Relaxed structures: CdSnAs2

In CdSnAs2, one Cd atom in 8 was replaced by Se or Ru. All runs used one cell of 32 atoms, in which the atoms and the lattice relaxed.

Se substituting for Cd in CdSnAs2 (I-42d), 1 in 8, spin-polarized, relaxed in r2SCAN (VASP) (doubtful: the k-mesh, or the interpolation on it, may be too coarse):
32
Lattice="6.1588 6.3124 0.033 -6.1141 6.2675 -0.0994 0.1494 6.226 11.8015" pbc="T T T"
Sn 2.932 3.133 0.035
Cd 6.012 6.345 0.106
As 1.575 10.957 1.331
As 1.588 5.073 1.377
As -1.631 7.922 1.456
As 4.745 8.098 1.627
Sn -3.062 6.167 2.783
Sn 3.28 6.397 2.919
Cd 0.074 9.438 2.919
Se 0.651 3.825 3.243
As -1.335 4.775 4.297
As -4.546 7.545 4.371
As 1.623 7.814 4.368
As -1.537 10.964 4.379
Cd -3.077 9.259 5.781
Cd 3.3 9.273 5.812
Sn 0.132 6.304 5.903
Sn 0.118 12.362 5.876
As -1.422 7.822 7.35
As -4.555 10.917 7.271
As 1.699 10.852 7.315
As -1.343 14.021 7.316
Sn 0.174 9.314 8.812
Cd -2.947 12.449 8.761
Cd 3.19 12.485 8.814
Sn 0.097 15.666 8.796
As -1.442 10.811 10.238
As 1.643 14.115 10.247
As 1.622 7.768 10.354
As 4.66 10.913 10.41
Cd -0.092 12.62 11.609
Sn 3.25 15.533 11.781

Se substituting for Cd in CdSnAs2 (I-42d), 1 in 8, spin-polarized, relaxed in PBEsol (GPAW) (doubtful: the k-mesh, or the interpolation on it, may be too coarse):
32
Lattice="6.1472 6.2306 0.0386 -6.1087 6.1921 -0.0823 0.1358 6.1691 11.7477" pbc="T T T"
Sn 2.952 3.083 0.025
Cd 5.967 6.32 0.123
As 1.517 10.841 1.309
As 1.555 4.93 1.386
As -1.579 7.818 1.449
As 4.73 8.052 1.669
Sn -3.044 6.076 2.737
Sn 3.232 6.31 2.884
Cd 0.083 9.318 2.905
Se 0.667 3.653 3.323
As -1.398 4.647 4.292
As 1.59 7.718 4.35
As -1.522 10.833 4.333
As -4.402 7.491 4.431
Cd 3.224 9.167 5.798
Cd -3.009 9.252 5.835
Sn 0.079 12.268 5.836
Sn 0.083 6.202 5.853
As -1.438 7.736 7.323
As -4.554 10.816 7.27
As 1.688 10.77 7.266
As -1.387 13.891 7.297
Cd -2.96 12.337 8.732
Sn 0.168 9.227 8.767
Cd 3.177 12.345 8.774
Sn 0.089 15.484 8.793
As -1.468 10.715 10.178
As 1.625 13.904 10.224
As 1.606 7.671 10.307
As 4.652 10.833 10.367
Cd -0.093 12.43 11.586
Sn 3.211 15.366 11.73

Ru substituting for Cd in CdSnAs2 (I-42d), 1 in 8, spin-polarized, relaxed in r2SCAN (VASP) (doubtful: the k-mesh, or the interpolation on it, may be too coarse):
{"group": "I-4", "cell": {"a": 8.703, "c": 23.631}, "sites": [["As", "8g", 0.0022, 0.7551, 0.6889], ["As", "8g", 0.0031, 0.7721, 0.4459], ["As", "8g", 0.0035, 0.7473, 0.1844], ["As", "8g", 0.0047, 0.2533, 0.937], ["Cd", "2a", 0, 0, 0], ["Cd", "2c", 0, 0.5, 0.25], ["Cd", "2d", 0, 0.5, 0.75], ["Cd", "8g", 0.2457, 0.2489, 0.624], ["Ru", "2b", 0, 0, 0.5], ["Sn", "4e", 0, 0, 0.2462], ["Sn", "4f", 0, 0.5, 0.5003], ["Sn", "8g", 0.2426, 0.244, 0.3771]]}

Ru substituting for Cd in CdSnAs2 (I-42d), 1 in 8, spin-polarized, relaxed in PBEsol (GPAW) (doubtful: the k-mesh, or the interpolation on it, may be too coarse):
{"group": "I-4", "cell": {"a": 8.655, "c": 23.534}, "sites": [["As", "8g", 0.0007, 0.7533, 0.6889], ["As", "8g", 0.0017, 0.7455, 0.1844], ["As", "8g", 0.0032, 0.2513, 0.937], ["As", "8g", 0.0056, 0.7729, 0.4455], ["Cd", "2a", 0, 0, 0], ["Cd", "2c", 0, 0.5, 0.25], ["Cd", "2d", 0, 0.5, 0.75], ["Cd", "8g", 0.2454, 0.2495, 0.6244], ["Ru", "2b", 0, 0, 0.5], ["Sn", "4e", 0, 0, 0.2461], ["Sn", "4f", 0, 0.5, 0.5005], ["Sn", "8g", 0.2423, 0.2441, 0.377]]}
